Orthorhombic Cr2HfZrTa2C6 from first principles

Cr2HfZrTa2C6 was modelled from CrZrTaC3 (Imm2; itself made from TaC by substitution) by making a 2 + 2 superlattice of Zr and Hf (010) planes (on the ordered crystal's own axes).

Structure relaxed by PBEsol in the program VASP. Relaxed separately: the machine-learned potential SevenNet-0.

Computing times, on virtual CPUs of a shared Intel Xeon server
Method | k-points | One run
PBEsol (VASP) | 10×4×3 | not given
r2SCAN (VASP) | 10×4×3 | not given
SevenNet-0 | n/a | under 1 s on 1 CPU
PBEsol+DMFT (w2dynamics) | 12×4×4 | 19 min on 16 CPUs
One run is the wall time to compute the 24-atom cell from scratch, at fixed geometry with those k-points, plus any analysis of its bands, orbitals and charges, which differs between methods. DMFT's k-points and times are for primitive cells, which can have fewer atoms, and one run covers its bands and all the iterations of its loop.

The formation energy's elemental references include diamond-cubic C. Bulk Cr2HfZrTa2C6 (2 + 2 superlattice) was computed with parallel spins. At its relaxed geometry under PBEsol, one antiparallel start ends about 35 meV per magnetic atom lower, so the moment, gap and stability given are not the ground state's. The k-mesh alone can make changes of about 3% in the density of states, so its trend here is hardly resolved.

data_Cr2HfZrTa2C6
_symmetry_space_group_name_H-M 'Pmn21'
_symmetry_Int_Tables_number 31
_cell_length_a 3.138
_cell_length_b 8.922
_cell_length_c 9.228
_cell_angle_alpha 90
_cell_angle_beta 90
_cell_angle_gamma 90
loop_
_atom_site_label
_atom_site_fract_x
_atom_site_fract_y
_atom_site_fract_z
C1 0 0.1237 0.6619
C2 0 0.6264 0.6616
C3 0 0.1246 0.9946
C4 0 0.6254 0.9925
C5 0 0.1249 0.3428
C6 0 0.6251 0.3458
Cr1 0 0.8751 0.0032
Cr2 0 0.3749 0.0028
Hf1 0 0.8752 0.6657
Zr1 0 0.3749 0.6663
Ta1 0 0.8761 0.332
Ta2 0 0.3738 0.331

At 0 K, SevenNet-0 finds no imaginary vibration in a supercell of 48 atoms.

Property | PBEsol | SevenNet-0
Formation energy (eV/atom) | −0.427 | −0.418
Spin moment per atom (μB) | 0.32 | n/a
Volume per atom (Å³) | 10.76 | 11.10
Bulk modulus (GPa) | n/a | 255

It has no band gap in PBEsol, and the states at the Fermi level are mainly Cr d. Dynamical mean-field theory (PBEsol+DMFT in w2dynamics; U = 4.5 eV and J = 0.7 eV on Cr d) describes the paramagnet at 600 K. Such results depend on U and J. The paramagnet is a bad metal, in which d electrons of Cr scatter too strongly to form quasiparticles, so it has no mass enhancement. It has unscreened d moments of up to 1.7 μB.